Crystal record: PdGeS2Te (C2/m)

This crystal was derived from PdGeS2Se (C2/m) by replacing Se by Te.

The geometry is from r2SCAN+rVV10 (VASP, 500 eV cutoff) under symmetry constraints. Single-point runs followed with the hybrid HSE06 (VASP). Values from rev-vdW-DF2 (VASP) follow a separate relaxation.

Computing times, on virtual CPUs of a shared Intel Xeon server
Method | k-points | One run
r2SCAN+rVV10 (VASP) | 7×7×3 | not given
rev-vdW-DF2 (VASP) | 7×7×3 | not given
GLLB-SC (GPAW) | 7×7×3 | 5.4 min on 2 CPUs
mBEEF (VASP) | 7×7×3 | not given
DSH (VASP) | 4×4×2 | not given
HSE06 (VASP) | 4×4×2 | not given
One run is the wall time to compute the 10-atom cell from scratch, at fixed geometry with those k-points, plus any analysis of its bands, orbitals and charges, which differs between methods. One run of DSH (VASP) leaves out the run for its permittivity. Semilocal runs correct the energies, forces and stresses of HSE06 (VASP) for a coarse k-mesh, and a single run's time leaves them out.

Spin-orbit coupling is left out of the properties listed below, though the crystal holds Te. The formation energy's elemental references include the S8 molecule. The HSE06 k-mesh is coarse, which can put its gap about 0.05 eV off.

{"space_group": "C2/m (No. 12)", "abc_angstrom": [14.737, 3.573, 9.661], "angles": [90, 107.77, 90], "sites": [["S", "4i", 0.8697, 0, 0.0366], ["S", "4i", 0.326, 0, 0.337], ["Ge", "4i", 0.4131, 0, 0.1863], ["Te", "4i", 0.5983, 0, 0.2958], ["Pd", "4i", 0.1216, 0, 0.4951]]}

Ge has 3 S at 2.21 to 2.26 and 1 Te at 2.61 Å.

Property | Method and value
Band gap (eV) | r2SCAN+rVV10 gives 1.08, HSE06 gives 1.66, rev-vdW-DF2 gives 0.70
Formation energy (eV/atom) | r2SCAN+rVV10 gives −0.372, rev-vdW-DF2 gives −0.323
Volume per atom (Å³) | r2SCAN+rVV10 gives 24.22, rev-vdW-DF2 gives 24.15
Harmonic-mean electron mass (m_e) | HSE06 gives 0.566, rev-vdW-DF2 gives 0.636
Harmonic-mean hole mass (m_e) | r2SCAN+rVV10 gives 0.70, HSE06 gives 0.68, rev-vdW-DF2 gives 0.63

In r2SCAN+rVV10 the gap is direct; the conduction edge is mainly S p and Ge s. Local-orbital vdW-DF-cx in the program SIESTA disagrees on the harmonic-mean electron mass, giving 0.329 m_e.